Relaxed structures: Zr3TiBi2P2

In Zr3TiBi2P2, every P atom was replaced by As or Sb. Each began in the structure of Zr3TiBi2P2, and the atoms and the lattice relaxed within its symmetry.

Zr3TiBi2P2 (P3m1), relaxed in LDA (VASP):
{"group": "P3m1", "cell": {"a": 3.75, "c": 13.256}, "sites": [["Bi", "1a", 0, 0, 0.6698], ["Bi", "1b", "1/3", "2/3", 0.1548], ["P", "1c", "2/3", "1/3", 0.4113], ["P", "1c", "2/3", "1/3", 0.8962], ["Ti", "1b", "1/3", "2/3", 0.8109], ["Zr", "1a", 0, 0, 0.3094], ["Zr", "1a", 0, 0, 0.9999], ["Zr", "1b", "1/3", "2/3", 0.5132]]}

Zr3TiBi2P2 (P3m1), relaxed in r2SCAN+SOC (our DFT code):
{"group": "P3m1", "cell": {"a": 3.824, "c": 13.371}, "sites": [["Bi", "1a", 0, 0, 0.669], ["Bi", "1b", "1/3", "2/3", 0.155], ["P", "1c", "2/3", "1/3", 0.4111], ["P", "1c", "2/3", "1/3", 0.8971], ["Ti", "1b", "1/3", "2/3", 0.8112], ["Zr", "1a", 0, 0, 0.0001], ["Zr", "1a", 0, 0, 0.3096], ["Zr", "1b", "1/3", "2/3", 0.5126]]}

Zr3TiBi2P2 (P3m1), relaxed in r2SCAN-L (VASP):
{"group": "P3m1", "cell": {"a": 3.826, "c": 13.428}, "sites": [["Bi", "1a", 0, 0, 0.6691], ["Bi", "1b", "1/3", "2/3", 0.155], ["P", "1c", "2/3", "1/3", 0.4111], ["P", "1c", "2/3", "1/3", 0.8971], ["Ti", "1b", "1/3", "2/3", 0.8115], ["Zr", "1a", 0, 0, 0.3098], ["Zr", "1a", 0, 0, 0.9998], ["Zr", "1b", "1/3", "2/3", 0.5123]]}

Zr3TiBi2As2 (P3m1), relaxed in PBEsol (our DFT code):
{"group": "P3m1", "cell": {"a": 3.871, "c": 13.339}, "sites": [["As", "1c", "2/3", "1/3", 0.4113], ["As", "1c", "2/3", "1/3", 0.8964], ["Bi", "1a", 0, 0, 0.6692], ["Bi", "1b", "1/3", "2/3", 0.1548], ["Ti", "1b", "1/3", "2/3", 0.8065], ["Zr", "1a", 0, 0, 0.0048], ["Zr", "1a", 0, 0, 0.3049], ["Zr", "1b", "1/3", "2/3", 0.5177]]}

Zr3TiBi2As2 (P3m1), relaxed in LDA (VASP):
{"group": "P3m1", "cell": {"a": 3.848, "c": 13.251}, "sites": [["As", "1c", "2/3", "1/3", 0.4115], ["As", "1c", "2/3", "1/3", 0.896], ["Bi", "1a", 0, 0, 0.6695], ["Bi", "1b", "1/3", "2/3", 0.1547], ["Ti", "1b", "1/3", "2/3", 0.8061], ["Zr", "1a", 0, 0, 0.0049], ["Zr", "1a", 0, 0, 0.3046], ["Zr", "1b", "1/3", "2/3", 0.5183]]}

Zr3TiBi2As2 (P3m1), relaxed in r2SCAN+SOC (our DFT code):
{"group": "P3m1", "cell": {"a": 3.924, "c": 13.376}, "sites": [["As", "1c", "2/3", "1/3", 0.4112], ["As", "1c", "2/3", "1/3", 0.8969], ["Bi", "1a", 0, 0, 0.6686], ["Bi", "1b", "1/3", "2/3", 0.1549], ["Ti", "1b", "1/3", "2/3", 0.8063], ["Zr", "1a", 0, 0, 0.0052], ["Zr", "1a", 0, 0, 0.3047], ["Zr", "1b", "1/3", "2/3", 0.5177]]}

Zr3TiBi2As2 (P3m1), relaxed in r2SCAN-L (VASP):
{"group": "P3m1", "cell": {"a": 3.931, "c": 13.428}, "sites": [["As", "1c", "2/3", "1/3", 0.4112], ["As", "1c", "2/3", "1/3", 0.8969], ["Bi", "1a", 0, 0, 0.6688], ["Bi", "1b", "1/3", "2/3", 0.1549], ["Ti", "1b", "1/3", "2/3", 0.8064], ["Zr", "1a", 0, 0, 0.0051], ["Zr", "1a", 0, 0, 0.3047], ["Zr", "1b", "1/3", "2/3", 0.5177]]}

Zr3TiBi2Sb2 (P3m1), relaxed in PBEsol (our DFT code):
{"group": "P3m1", "cell": {"a": 4.071, "c": 13.446}, "sites": [["Bi", "1a", 0, 0, 0.6689], ["Bi", "1b", "1/3", "2/3", 0.1548], ["Sb", "1c", "2/3", "1/3", 0.4116], ["Sb", "1c", "2/3", "1/3", 0.8962], ["Ti", "1b", "1/3", "2/3", 0.7957], ["Zr", "1a", 0, 0, 0.0155], ["Zr", "1a", 0, 0, 0.2944], ["Zr", "1b", "1/3", "2/3", 0.5286]]}

Zr3TiBi2Sb2 (P3m1), relaxed in LDA (VASP):
{"group": "P3m1", "cell": {"a": 4.044, "c": 13.364}, "sites": [["Bi", "1a", 0, 0, 0.6693], ["Bi", "1b", "1/3", "2/3", 0.1546], ["Sb", "1c", "2/3", "1/3", 0.4117], ["Sb", "1c", "2/3", "1/3", 0.8958], ["Ti", "1b", "1/3", "2/3", 0.7955], ["Zr", "1a", 0, 0, 0.0156], ["Zr", "1a", 0, 0, 0.2941], ["Zr", "1b", "1/3", "2/3", 0.5292]]}

Zr3TiBi2Sb2 (P3m1), relaxed in r2SCAN+SOC (our DFT code):
{"group": "P3m1", "cell": {"a": 4.126, "c": 13.526}, "sites": [["Bi", "1a", 0, 0, 0.6683], ["Bi", "1b", "1/3", "2/3", 0.1549], ["Sb", "1c", "2/3", "1/3", 0.4114], ["Sb", "1c", "2/3", "1/3", 0.8967], ["Ti", "1b", "1/3", "2/3", 0.7956], ["Zr", "1a", 0, 0, 0.016], ["Zr", "1a", 0, 0, 0.2942], ["Zr", "1b", "1/3", "2/3", 0.5286]]}

Zr3TiBi2Sb2 (P3m1), relaxed in r2SCAN-L (VASP):
{"group": "P3m1", "cell": {"a": 4.135, "c": 13.54}, "sites": [["Bi", "1a", 0, 0, 0.6684], ["Bi", "1b", "1/3", "2/3", 0.155], ["Sb", "1c", "2/3", "1/3", 0.4115], ["Sb", "1c", "2/3", "1/3", 0.8965], ["Ti", "1b", "1/3", "2/3", 0.7955], ["Zr", "1a", 0, 0, 0.0158], ["Zr", "1a", 0, 0, 0.2943], ["Zr", "1b", "1/3", "2/3", 0.5286]]}

Zr3TiBi2Sb2 (P3m1), relaxed in HSE06 (our DFT code):
{"group": "P3m1", "cell": {"a": 4.092, "c": 13.494}, "sites": [["Bi", "1a", 0, 0, 0.6692], ["Bi", "1b", "1/3", "2/3", 0.1546], ["Sb", "1c", "2/3", "1/3", 0.4117], ["Sb", "1c", "2/3", "1/3", 0.8958], ["Ti", "1b", "1/3", "2/3", 0.7962], ["Zr", "1a", 0, 0, 0.015], ["Zr", "1a", 0, 0, 0.2945], ["Zr", "1b", "1/3", "2/3", 0.5286]]}

Zr3TiBi2As2 (P3m1), held on the lattice of Zr3TiBi2P2, relaxed in r2SCAN (our DFT code):
{"group": "P3m1", "cell": {"a": 3.823, "c": 13.396}, "sites": [["As", "1c", "2/3", "1/3", 0.4114], ["As", "1c", "2/3", "1/3", 0.8964], ["Bi", "1a", 0, 0, 0.6692], ["Bi", "1b", "1/3", "2/3", 0.1548], ["Ti", "1b", "1/3", "2/3", 0.8054], ["Zr", "1a", 0, 0, 0.0057], ["Zr", "1a", 0, 0, 0.304], ["Zr", "1b", "1/3", "2/3", 0.5187]]}

Zr3TiBi2As2 (P3m1), held on the lattice of Zr3TiBi2P2, relaxed in PBEsol (our DFT code):
{"group": "P3m1", "cell": {"a": 3.769, "c": 13.356}, "sites": [["As", "1c", "2/3", "1/3", 0.4115], ["As", "1c", "2/3", "1/3", 0.896], ["Bi", "1a", 0, 0, 0.6696], ["Bi", "1b", "1/3", "2/3", 0.1547], ["Ti", "1b", "1/3", "2/3", 0.8056], ["Zr", "1a", 0, 0, 0.0053], ["Zr", "1a", 0, 0, 0.3042], ["Zr", "1b", "1/3", "2/3", 0.5188]]}

Zr3TiBi2As2 (P3m1), held on the lattice of Zr3TiBi2P2, relaxed in LDA (VASP):
{"group": "P3m1", "cell": {"a": 3.75, "c": 13.256}, "sites": [["As", "1c", "2/3", "1/3", 0.4116], ["As", "1c", "2/3", "1/3", 0.8955], ["Bi", "1a", 0, 0, 0.67], ["Bi", "1b", "1/3", "2/3", 0.1546], ["Ti", "1b", "1/3", "2/3", 0.8053], ["Zr", "1a", 0, 0, 0.0053], ["Zr", "1a", 0, 0, 0.3039], ["Zr", "1b", "1/3", "2/3", 0.5193]]}

Zr3TiBi2As2 (P3m1), held on the lattice of Zr3TiBi2P2, relaxed in r2SCAN+SOC (our DFT code):
{"group": "P3m1", "cell": {"a": 3.824, "c": 13.371}, "sites": [["As", "1c", "2/3", "1/3", 0.4114], ["As", "1c", "2/3", "1/3", 0.8963], ["Bi", "1a", 0, 0, 0.6692], ["Bi", "1b", "1/3", "2/3", 0.1548], ["Ti", "1b", "1/3", "2/3", 0.8055], ["Zr", "1a", 0, 0, 0.0056], ["Zr", "1a", 0, 0, 0.304], ["Zr", "1b", "1/3", "2/3", 0.5187]]}

Zr3TiBi2As2 (P3m1), held on the lattice of Zr3TiBi2P2, relaxed in r2SCAN-L (VASP):
{"group": "P3m1", "cell": {"a": 3.826, "c": 13.428}, "sites": [["As", "1c", "2/3", "1/3", 0.4114], ["As", "1c", "2/3", "1/3", 0.8963], ["Bi", "1a", 0, 0, 0.6693], ["Bi", "1b", "1/3", "2/3", 0.1548], ["Ti", "1b", "1/3", "2/3", 0.8055], ["Zr", "1a", 0, 0, 0.0056], ["Zr", "1a", 0, 0, 0.304], ["Zr", "1b", "1/3", "2/3", 0.5188]]}
